Relaxed structures: Al6P2As3Sb

In Al6P2As3Sb, one As atom in 9 (site 3 of 3) was replaced by S, Ge or Sn. All runs used one cell of 36 atoms, in which the atoms and the lattice relaxed.

Al6P2As3Sb (P3m1), relaxed in SOGGA (VASP):
{"group": "P3m1", "cell": {"a": 4.0, "c": 19.79}, "sites": [["Al", "1b", "1/3", "2/3", 0.1594], ["Al", "1b", "1/3", "2/3", 0.4911], ["Al", "1b", "1/3", "2/3", 0.8368], ["Al", "1c", "2/3", "1/3", 0.0033], ["Al", "1c", "2/3", "1/3", 0.3258], ["Al", "1c", "2/3", "1/3", 0.6811], ["As", "1b", "1/3", "2/3", 0.3671], ["As", "1c", "2/3", "1/3", 0.2014], ["As", "1c", "2/3", "1/3", 0.8788], ["P", "1b", "1/3", "2/3", 0.0393], ["P", "1b", "1/3", "2/3", 0.7167], ["Sb", "1c", "2/3", "1/3", 0.5472]]}

Al6P2As3Sb (P3m1), relaxed in r2SCAN+D3(BJ)-ATM (our DFT code):
{"group": "P3m1", "cell": {"a": 3.997, "c": 19.793}, "sites": [["Al", "1b", "1/3", "2/3", 0.1632], ["Al", "1b", "1/3", "2/3", 0.5089], ["Al", "1b", "1/3", "2/3", 0.8401], ["Al", "1c", "2/3", "1/3", 0.3197], ["Al", "1c", "2/3", "1/3", 0.674], ["Al", "1c", "2/3", "1/3", 0.997], ["As", "1b", "1/3", "2/3", 0.6327], ["As", "1c", "2/3", "1/3", 0.1212], ["As", "1c", "2/3", "1/3", 0.7982], ["P", "1b", "1/3", "2/3", 0.2833], ["P", "1b", "1/3", "2/3", 0.9602], ["Sb", "1c", "2/3", "1/3", 0.4535]]}

Al6P2As3Sb (P3m1), relaxed in HSE06 (our DFT code):
{"group": "P3m1", "cell": {"a": 4.014, "c": 19.837}, "sites": [["Al", "1b", "1/3", "2/3", 0.3196], ["Al", "1b", "1/3", "2/3", 0.6739], ["Al", "1b", "1/3", "2/3", 0.9969], ["Al", "1c", "2/3", "1/3", 0.1633], ["Al", "1c", "2/3", "1/3", 0.5085], ["Al", "1c", "2/3", "1/3", 0.8402], ["As", "1b", "1/3", "2/3", 0.1214], ["As", "1b", "1/3", "2/3", 0.7983], ["As", "1c", "2/3", "1/3", 0.6326], ["P", "1c", "2/3", "1/3", 0.2834], ["P", "1c", "2/3", "1/3", 0.9603], ["Sb", "1b", "1/3", "2/3", 0.4535]]}

S substituting for As (site 3 of 3) in Al6P2As3Sb (P3m1), 1 in 9, relaxed in r2SCAN (our DFT code):
{"group": "P31m", "cell": {"a": 6.949, "c": 19.771}, "sites": [["Al", "1a", 0, 0, 0.3186], ["Al", "1a", 0, 0, 0.6749], ["Al", "1a", 0, 0, 0.9976], ["Al", "2b", "1/3", "2/3", 0.3201], ["Al", "2b", "1/3", "2/3", 0.6738], ["Al", "2b", "1/3", "2/3", 0.9951], ["Al", "3c", 0, 0.3312, 0.5095], ["Al", "3c", 0, 0.3337, 0.8402], ["Al", "3c", 0, 0.3344, 0.1626], ["As", "1a", 0, 0, 0.1217], ["As", "2b", "1/3", "2/3", 0.1198], ["As", "2b", "1/3", "2/3", 0.7979], ["As", "3c", 0, 0.3317, 0.6346], ["P", "3c", 0, 0.3303, 0.9591], ["P", "3c", 0, 0.3342, 0.2833], ["S", "1a", 0, 0, 0.7989], ["Sb", "1a", 0, 0, 0.453], ["Sb", "2b", "1/3", "2/3", 0.4549]]}

S substituting for As (site 3 of 3) in Al6P2As3Sb (P3m1), 1 in 9, relaxed in PBEsol (our DFT code):
{"group": "P31m", "cell": {"a": 6.936, "c": 19.731}, "sites": [["Al", "1a", 0, 0, 0.3178], ["Al", "1a", 0, 0, 0.6754], ["Al", "1a", 0, 0, 0.9981], ["Al", "2b", "1/3", "2/3", 0.3199], ["Al", "2b", "1/3", "2/3", 0.6735], ["Al", "2b", "1/3", "2/3", 0.9947], ["Al", "3c", 0, 0.3304, 0.5095], ["Al", "3c", 0, 0.3322, 0.8405], ["Al", "3c", 0, 0.335, 0.1626], ["As", "1a", 0, 0, 0.1222], ["As", "2b", "1/3", "2/3", 0.1196], ["As", "2b", "1/3", "2/3", 0.7979], ["As", "3c", 0, 0.3315, 0.6347], ["P", "3c", 0, 0.3298, 0.9595], ["P", "3c", 0, 0.3345, 0.2833], ["S", "1a", 0, 0, 0.7991], ["Sb", "1a", 0, 0, 0.4521], ["Sb", "2b", "1/3", "2/3", 0.4548]]}

S substituting for As (site 3 of 3) in Al6P2As3Sb (P3m1), 1 in 9, relaxed in SOGGA (VASP):
{"group": "P31m", "cell": {"a": 6.925, "c": 19.691}, "sites": [["Al", "1a", 0, 0, 0.317], ["Al", "1a", 0, 0, 0.676], ["Al", "1a", 0, 0, 0.9981], ["Al", "2b", "1/3", "2/3", 0.3196], ["Al", "2b", "1/3", "2/3", 0.6736], ["Al", "2b", "1/3", "2/3", 0.9943], ["Al", "3c", 0, 0.3299, 0.5098], ["Al", "3c", 0, 0.3315, 0.8407], ["Al", "3c", 0, 0.3353, 0.1625], ["As", "1a", 0, 0, 0.1223], ["As", "2b", "1/3", "2/3", 0.1193], ["As", "2b", "1/3", "2/3", 0.7982], ["As", "3c", 0, 0.3312, 0.635], ["P", "3c", 0, 0.3296, 0.9597], ["P", "3c", 0, 0.3347, 0.2832], ["S", "1a", 0, 0, 0.7994], ["Sb", "1a", 0, 0, 0.4514], ["Sb", "2b", "1/3", "2/3", 0.4546]]}

S substituting for As (site 3 of 3) in Al6P2As3Sb (P3m1), 1 in 9, relaxed in r2SCAN+D3(BJ)-ATM (our DFT code):
{"group": "P31m", "cell": {"a": 6.923, "c": 19.698}, "sites": [["Al", "1a", 0, 0, 0.3185], ["Al", "1a", 0, 0, 0.6751], ["Al", "1a", 0, 0, 0.9977], ["Al", "2b", "1/3", "2/3", 0.3201], ["Al", "2b", "1/3", "2/3", 0.6738], ["Al", "2b", "1/3", "2/3", 0.995], ["Al", "3c", 0, 0.331, 0.5096], ["Al", "3c", 0, 0.3334, 0.8402], ["Al", "3c", 0, 0.3346, 0.1626], ["As", "1a", 0, 0, 0.1218], ["As", "2b", "1/3", "2/3", 0.1198], ["As", "2b", "1/3", "2/3", 0.7979], ["As", "3c", 0, 0.3316, 0.6347], ["P", "3c", 0, 0.3302, 0.9591], ["P", "3c", 0, 0.3343, 0.2833], ["S", "1a", 0, 0, 0.7989], ["Sb", "1a", 0, 0, 0.4528], ["Sb", "2b", "1/3", "2/3", 0.4548]]}

Ge substituting for As (site 3 of 3) in Al6P2As3Sb (P3m1), 1 in 9, relaxed in r2SCAN (our DFT code):
{"group": "P31m", "cell": {"a": 6.928, "c": 19.987}, "sites": [["Al", "1a", 0, 0, 0.3184], ["Al", "1a", 0, 0, 0.6767], ["Al", "1a", 0, 0, 0.9955], ["Al", "2b", "1/3", "2/3", 0.3174], ["Al", "2b", "1/3", "2/3", 0.6759], ["Al", "2b", "1/3", "2/3", 0.9973], ["Al", "3c", 0, 0.3298, 0.8408], ["Al", "3c", 0, 0.3325, 0.1622], ["Al", "3c", 0, 0.3351, 0.5112], ["As", "1a", 0, 0, 0.1202], ["As", "2b", "1/3", "2/3", 0.1215], ["As", "2b", "1/3", "2/3", 0.7988], ["As", "3c", 0, 0.334, 0.6325], ["Ge", "1a", 0, 0, 0.798], ["P", "3c", 0, 0.3327, 0.2823], ["P", "3c", 0, 0.3354, 0.9609], ["Sb", "1a", 0, 0, 0.4527], ["Sb", "2b", "1/3", "2/3", 0.4514]]}

Ge substituting for As (site 3 of 3) in Al6P2As3Sb (P3m1), 1 in 9, relaxed in PBEsol (our DFT code):
{"group": "P31m", "cell": {"a": 6.915, "c": 19.955}, "sites": [["Al", "1a", 0, 0, 0.3183], ["Al", "1a", 0, 0, 0.6769], ["Al", "1a", 0, 0, 0.995], ["Al", "2b", "1/3", "2/3", 0.3169], ["Al", "2b", "1/3", "2/3", 0.6762], ["Al", "2b", "1/3", "2/3", 0.9973], ["Al", "3c", 0, 0.33, 0.8411], ["Al", "3c", 0, 0.3322, 0.1622], ["Al", "3c", 0, 0.3355, 0.5112], ["As", "1a", 0, 0, 0.1199], ["As", "2b", "1/3", "2/3", 0.1215], ["As", "2b", "1/3", "2/3", 0.7992], ["As", "3c", 0, 0.3339, 0.6327], ["Ge", "1a", 0, 0, 0.7983], ["P", "3c", 0, 0.3325, 0.2823], ["P", "3c", 0, 0.3355, 0.9611], ["Sb", "1a", 0, 0, 0.4524], ["Sb", "2b", "1/3", "2/3", 0.4508]]}

Ge substituting for As (site 3 of 3) in Al6P2As3Sb (P3m1), 1 in 9, relaxed in SOGGA (VASP):
{"group": "P31m", "cell": {"a": 6.901, "c": 19.927}, "sites": [["Al", "1a", 0, 0, 0.3178], ["Al", "1a", 0, 0, 0.6773], ["Al", "1a", 0, 0, 0.9946], ["Al", "2b", "1/3", "2/3", 0.3162], ["Al", "2b", "1/3", "2/3", 0.6766], ["Al", "2b", "1/3", "2/3", 0.9971], ["Al", "3c", 0, 0.3298, 0.8413], ["Al", "3c", 0, 0.332, 0.1621], ["Al", "3c", 0, 0.3356, 0.5116], ["As", "1a", 0, 0, 0.1195], ["As", "2b", "1/3", "2/3", 0.1213], ["As", "2b", "1/3", "2/3", 0.7996], ["As", "3c", 0, 0.3338, 0.633], ["Ge", "1a", 0, 0, 0.7987], ["P", "3c", 0, 0.3324, 0.2821], ["P", "3c", 0, 0.3356, 0.9613], ["Sb", "1a", 0, 0, 0.452], ["Sb", "2b", "1/3", "2/3", 0.4502]]}

Ge substituting for As (site 3 of 3) in Al6P2As3Sb (P3m1), 1 in 9, relaxed in r2SCAN+D3(BJ)-ATM (our DFT code):
{"group": "P31m", "cell": {"a": 6.902, "c": 19.919}, "sites": [["Al", "1a", 0, 0, 0.3184], ["Al", "1a", 0, 0, 0.6767], ["Al", "1a", 0, 0, 0.9954], ["Al", "2b", "1/3", "2/3", 0.3173], ["Al", "2b", "1/3", "2/3", 0.676], ["Al", "2b", "1/3", "2/3", 0.9973], ["Al", "3c", 0, 0.3298, 0.8409], ["Al", "3c", 0, 0.3324, 0.1622], ["Al", "3c", 0, 0.3351, 0.5113], ["As", "1a", 0, 0, 0.1201], ["As", "2b", "1/3", "2/3", 0.1215], ["As", "2b", "1/3", "2/3", 0.7988], ["As", "3c", 0, 0.334, 0.6326], ["Ge", "1a", 0, 0, 0.798], ["P", "3c", 0, 0.3327, 0.2823], ["P", "3c", 0, 0.3354, 0.9609], ["Sb", "1a", 0, 0, 0.4526], ["Sb", "2b", "1/3", "2/3", 0.4512]]}

Ge substituting for As (site 3 of 3) in Al6P2As3Sb (P3m1), 1 in 9, relaxed in HSE06 (our DFT code):
{"group": "P31m", "cell": {"a": 6.929, "c": 19.97}, "sites": [["Al", "1a", 0, 0, 0.3182], ["Al", "1a", 0, 0, 0.6767], ["Al", "1a", 0, 0, 0.9952], ["Al", "2b", "1/3", "2/3", 0.3171], ["Al", "2b", "1/3", "2/3", 0.676], ["Al", "2b", "1/3", "2/3", 0.9972], ["Al", "3c", 0, 0.3303, 0.841], ["Al", "3c", 0, 0.3324, 0.1622], ["Al", "3c", 0, 0.3352, 0.5111], ["As", "1a", 0, 0, 0.1202], ["As", "2b", "1/3", "2/3", 0.1216], ["As", "2b", "1/3", "2/3", 0.799], ["As", "3c", 0, 0.334, 0.6325], ["Ge", "1a", 0, 0, 0.7982], ["P", "3c", 0, 0.3327, 0.2824], ["P", "3c", 0, 0.3355, 0.9611], ["Sb", "1a", 0, 0, 0.4526], ["Sb", "2b", "1/3", "2/3", 0.4511]]}

Sn substituting for As (site 3 of 3) in Al6P2As3Sb (P3m1), 1 in 9, spin-polarized, relaxed in r2SCAN (our DFT code):
{"group": "P31m", "cell": {"a": 6.96, "c": 20.079}, "sites": [["Al", "1a", 0, 0, 0.3197], ["Al", "1a", 0, 0, 0.6675], ["Al", "1a", 0, 0, 0.9961], ["Al", "2b", "1/3", "2/3", 0.0005], ["Al", "2b", "1/3", "2/3", 0.3172], ["Al", "2b", "1/3", "2/3", 0.6739], ["Al", "3c", 0, 0.3313, 0.1634], ["Al", "3c", 0, 0.3377, 0.5083], ["Al", "3c", 0, 0.3477, 0.8443], ["As", "1a", 0, 0, 0.1204], ["As", "2b", "1/3", "2/3", 0.1236], ["As", "2b", "1/3", "2/3", 0.7979], ["As", "3c", 0, 0.3378, 0.6298], ["P", "3c", 0, 0.3318, 0.2827], ["P", "3c", 0, 0.3382, 0.9634], ["Sb", "1a", 0, 0, 0.4535], ["Sb", "2b", "1/3", "2/3", 0.4501], ["Sn", "1a", 0, 0, 0.7964]]}

Sn substituting for As (site 3 of 3) in Al6P2As3Sb (P3m1), 1 in 9, spin-polarized, relaxed in PBEsol (our DFT code):
{"group": "P31m", "cell": {"a": 6.945, "c": 20.042}, "sites": [["Al", "1a", 0, 0, 0.3198], ["Al", "1a", 0, 0, 0.6676], ["Al", "1a", 0, 0, 0.9953], ["Al", "2b", "1/3", "2/3", 0.0006], ["Al", "2b", "1/3", "2/3", 0.3165], ["Al", "2b", "1/3", "2/3", 0.6743], ["Al", "3c", 0, 0.3307, 0.1634], ["Al", "3c", 0, 0.3385, 0.5084], ["Al", "3c", 0, 0.3477, 0.8446], ["As", "1a", 0, 0, 0.1198], ["As", "2b", "1/3", "2/3", 0.1238], ["As", "2b", "1/3", "2/3", 0.7982], ["As", "3c", 0, 0.338, 0.63], ["P", "3c", 0, 0.3314, 0.2827], ["P", "3c", 0, 0.3383, 0.9636], ["Sb", "1a", 0, 0, 0.4535], ["Sb", "2b", "1/3", "2/3", 0.4493], ["Sn", "1a", 0, 0, 0.7966]]}

Sn substituting for As (site 3 of 3) in Al6P2As3Sb (P3m1), 1 in 9, spin-polarized, relaxed in SOGGA (VASP):
{"group": "P31m", "cell": {"a": 6.931, "c": 20.013}, "sites": [["Al", "1a", 0, 0, 0.3195], ["Al", "1a", 0, 0, 0.6678], ["Al", "1a", 0, 0, 0.9948], ["Al", "2b", "1/3", "2/3", 0.0005], ["Al", "2b", "1/3", "2/3", 0.3157], ["Al", "2b", "1/3", "2/3", 0.6748], ["Al", "3c", 0, 0.3304, 0.1633], ["Al", "3c", 0, 0.339, 0.5087], ["Al", "3c", 0, 0.3476, 0.8449], ["As", "1a", 0, 0, 0.1194], ["As", "2b", "1/3", "2/3", 0.1237], ["As", "2b", "1/3", "2/3", 0.7984], ["As", "3c", 0, 0.3382, 0.6303], ["P", "3c", 0, 0.3311, 0.2825], ["P", "3c", 0, 0.3384, 0.9638], ["Sb", "1a", 0, 0, 0.4533], ["Sb", "2b", "1/3", "2/3", 0.4486], ["Sn", "1a", 0, 0, 0.7969]]}

Sn substituting for As (site 3 of 3) in Al6P2As3Sb (P3m1), 1 in 9, spin-polarized, relaxed in r2SCAN+D3(BJ)-ATM (our DFT code):
{"group": "P31m", "cell": {"a": 6.934, "c": 20.01}, "sites": [["Al", "1a", 0, 0, 0.3197], ["Al", "1a", 0, 0, 0.6676], ["Al", "1a", 0, 0, 0.9959], ["Al", "2b", "1/3", "2/3", 0.0006], ["Al", "2b", "1/3", "2/3", 0.3171], ["Al", "2b", "1/3", "2/3", 0.6741], ["Al", "3c", 0, 0.3312, 0.1634], ["Al", "3c", 0, 0.3378, 0.5084], ["Al", "3c", 0, 0.3478, 0.8444], ["As", "1a", 0, 0, 0.1203], ["As", "2b", "1/3", "2/3", 0.1236], ["As", "2b", "1/3", "2/3", 0.7979], ["As", "3c", 0, 0.3379, 0.6298], ["P", "3c", 0, 0.3317, 0.2827], ["P", "3c", 0, 0.3382, 0.9634], ["Sb", "1a", 0, 0, 0.4534], ["Sb", "2b", "1/3", "2/3", 0.4498], ["Sn", "1a", 0, 0, 0.7964]]}

Sn substituting for As (site 3 of 3) in Al6P2As3Sb (P3m1), 1 in 9, spin-polarized, relaxed in HSE06 (our DFT code):
{"group": "P31m", "cell": {"a": 6.959, "c": 20.062}, "sites": [["Al", "1a", 0, 0, 0.3195], ["Al", "1a", 0, 0, 0.6677], ["Al", "1a", 0, 0, 0.9956], ["Al", "2b", "1/3", "2/3", 0.0004], ["Al", "2b", "1/3", "2/3", 0.3167], ["Al", "2b", "1/3", "2/3", 0.6742], ["Al", "3c", 0, 0.3311, 0.1633], ["Al", "3c", 0, 0.3379, 0.5084], ["Al", "3c", 0, 0.3477, 0.8444], ["As", "1a", 0, 0, 0.1203], ["As", "2b", "1/3", "2/3", 0.1237], ["As", "2b", "1/3", "2/3", 0.7982], ["As", "3c", 0, 0.3378, 0.6299], ["P", "3c", 0, 0.3318, 0.2827], ["P", "3c", 0, 0.3382, 0.9635], ["Sb", "1a", 0, 0, 0.4533], ["Sb", "2b", "1/3", "2/3", 0.4497], ["Sn", "1a", 0, 0, 0.7967]]}
